Relaxed structures: Sr4HfO6

One point defect at a time was put into Sr4HfO6: Hf vacancy; H interstitial. The perfect cell has 44 atoms. Its lattice was held, and the atoms relaxed.

A neutral Hf vacancy in Sr4HfO6 (R-3c), 44-atom cell, spin-polarized, relaxed in r2SCAN:
{"group": "R-3", "cell": {"a": 9.926, "c": 24.238}, "sites": [["Hf", "3b", 0, 0, 0.5], ["Hf", "6c", 0, 0, 0.2471], ["O", "18f", 0.0156, 0.1977, 0.0539], ["O", "18f", 0.0236, 0.8415, 0.2995], ["O", "18f", 0.024, 0.8431, 0.8032], ["O", "18f", 0.0296, 0.1845, 0.5509], ["Sr", "6c", 0, 0, 0.1172], ["Sr", "6c", 0, 0, 0.3742], ["Sr", "18f", 0.0036, 0.6363, 0.8715], ["Sr", "18f", 0.0124, 0.3698, 0.6264]]}

A neutral Hf vacancy in Sr4HfO6 (R-3c), 44-atom cell, spin-polarized, relaxed in PBEsol:
{"group": "R-3", "cell": {"a": 9.853, "c": 24.085}, "sites": [["Hf", "3b", 0, 0, 0.5], ["Hf", "6c", 0, 0, 0.2452], ["O", "18f", 0.0195, 0.1805, 0.5511], ["O", "18f", 0.0229, 0.8418, 0.2994], ["O", "18f", 0.0238, 0.2085, 0.0545], ["O", "18f", 0.0257, 0.8438, 0.8042], ["Sr", "6c", 0, 0, 0.1129], ["Sr", "6c", 0, 0, 0.374], ["Sr", "18f", 0.0024, 0.6364, 0.8718], ["Sr", "18f", 0.0143, 0.3723, 0.6271]]}

A neutral H interstitial in Sr4HfO6 (R-3c), 44-atom cell, spin-polarized, relaxed in r2SCAN:
45
Lattice="4.9629 2.8653 -8.0792 -4.9629 2.8653 -8.0792 0 5.7306 8.0792" pbc="T T T"
Sr 0.09 5.777 -13.188
O -0.98 4.399 -11.387
O -0.653 7.333 -11.398
O 1.734 5.569 -11.331
Hf 0.025 5.791 -10.141
O -1.711 5.984 -8.959
O 0.676 4.231 -8.883
Sr 3.018 5.527 -8.9
O 0.994 7.172 -8.889
Sr 1.768 2.704 -7.091
Sr -3.553 5.796 -7.147
Sr -0.08 5.777 -7.107
Sr 1.767 8.85 -7.131
O -3.246 3.23 -6.971
O 3.902 4.254 -6.854
O -0.593 9.948 -6.916
O 1.044 4.436 -5.304
O 0.62 7.37 -5.284
O -1.693 5.485 -5.216
Sr -1.418 2.924 -5.143
Sr 3.237 5.978 -5.085
Sr -1.769 8.477 -5.096
Hf 0.054 5.838 -4.11
Sr 1.976 3.125 -3.204
Sr -3.234 5.641 -3.084
Sr 1.463 8.683 -3.056
O 1.705 5.989 -2.854
O -0.566 4.027 -2.778
O -1.059 7.03 -2.813
H -0.205 3.228 -2.325
O 0.449 1.816 -1.321
O -3.892 7.395 -1.306
O 3.246 8.397 -1.249
Sr -1.722 8.816 -1.053
Sr 0.035 5.758 -1.027
Sr 3.539 5.785 -1.041
Hf -0.011 0.08 -0.061
O -0.618 7.368 0.738
O -1.063 4.435 0.77
O 1.712 5.532 0.771
Hf 0.001 5.784 1.989
O 0.623 4.212 3.226
O -1.706 6.059 3.187
O 1.085 7.139 3.193
Sr -0.027 5.865 5.006

A neutral H interstitial in Sr4HfO6 (R-3c), 44-atom cell, spin-polarized, relaxed in PBEsol:
45
Lattice="4.9267 2.8444 -8.0283 -4.9267 2.8444 -8.0283 0 5.6888 8.0283" pbc="T T T"
Sr 0.091 5.74 -13.108
O -0.969 4.357 -11.324
O 1.728 5.538 -11.265
O -0.658 7.285 -11.335
Hf 0.021 5.75 -10.078
O -1.71 5.934 -8.898
O 0.676 4.199 -8.82
Sr 2.987 5.494 -8.847
O 0.979 7.133 -8.825
Sr -0.085 5.735 -7.06
Sr -3.531 5.755 -7.101
Sr 1.752 8.788 -7.085
Sr 1.754 2.686 -7.05
O -3.215 3.212 -6.93
O -0.594 9.875 -6.871
O 3.87 4.235 -6.808
O 1.038 4.396 -5.283
O 0.615 7.316 -5.254
O -1.692 5.44 -5.183
Sr -1.403 2.904 -5.102
Sr 3.209 5.939 -5.056
Sr -1.754 8.414 -5.064
Hf 0.052 5.784 -4.076
Sr 1.965 3.105 -3.198
Sr -3.216 5.605 -3.067
Sr 1.449 8.62 -3.041
O 1.704 5.95 -2.832
O -1.059 6.976 -2.786
O -0.527 3.967 -2.749
H -0.162 3.156 -2.256
O 0.43 1.831 -1.327
O -3.86 7.345 -1.309
O 3.213 8.338 -1.249
Sr 0.036 5.708 -1.021
Sr 3.511 5.744 -1.036
Sr -1.706 8.748 -1.045
Hf -0.015 0.084 -0.064
O -0.614 7.322 0.725
O -1.065 4.4 0.761
O 1.709 5.487 0.761
Hf 0.001 5.744 1.975
O 0.617 4.175 3.211
O -1.704 6.02 3.17
O 1.085 7.092 3.174
Sr -0.03 5.828 4.972
